Monoclinic CuCo2CrO4 from first principles

The starting structure is that of PdCoO2 (R-3m), with Pd replaced by equal parts of Cu and Cr in one ordered arrangement.

How was it computed?
Structure relaxed by PBEsol in the program VASP. Relaxed separately: the machine-learned potential PET-OMat-S.

Computing times, on virtual CPUs of a shared Intel Xeon server
Method | k-points | One run
PBEsol (VASP) | 12×7×12 | 3.1 min on 12 CPUs
PET-OMat-S | n/a | under 1 s on 1 CPU
One run is the wall time to compute the 8-atom cell from scratch, at fixed geometry with those k-points, plus any analysis of its bands, orbitals and charges, which differs between methods.

PBEsol often misses the gap of magnetic compounds like this one. The density of states is a broadened average over interpolated bands, and can be 20% or more from the value at the Fermi level itself. The spins were started parallel, and another order may lie lower.

Where are the atoms?
The crystal is monoclinic (C2/m). Its primitive cell in extended XYZ format, in Å:
8
Lattice="-2.8477 0 0 0 -0.705 4.8679 1.4238 5.74 -0.0004" pbc="T T T"
O 0 3.526 2.162
O 0 1.852 0.264
O -1.424 3.183 4.604
O -1.424 1.509 2.706
Cr -1.424 -0.353 2.434
Co -1.424 2.687 1.216
Co 0 2.348 3.652
Cu 0 0 0

What is known of its stability?
At 0 K, PET-OMat-S finds no imaginary vibration in a supercell of 32 atoms.

What does the calculation predict?
Formation energy (eV/atom): PBEsol gives −0.919
Spin moment per atom (μB): PBEsol gives 0.53
Volume per atom (Å³): PBEsol gives 9.95, PET-OMat-S gives 10.54
Bulk modulus (GPa): PET-OMat-S gives 156
Density of states at E_F (states/eV per atom): PBEsol gives 0.24

It has no band gap in PBEsol, and the states at the Fermi level are mainly Cr d and Co d. The force field rigid-ion Morse has no result, as it relaxes the parent to another structure.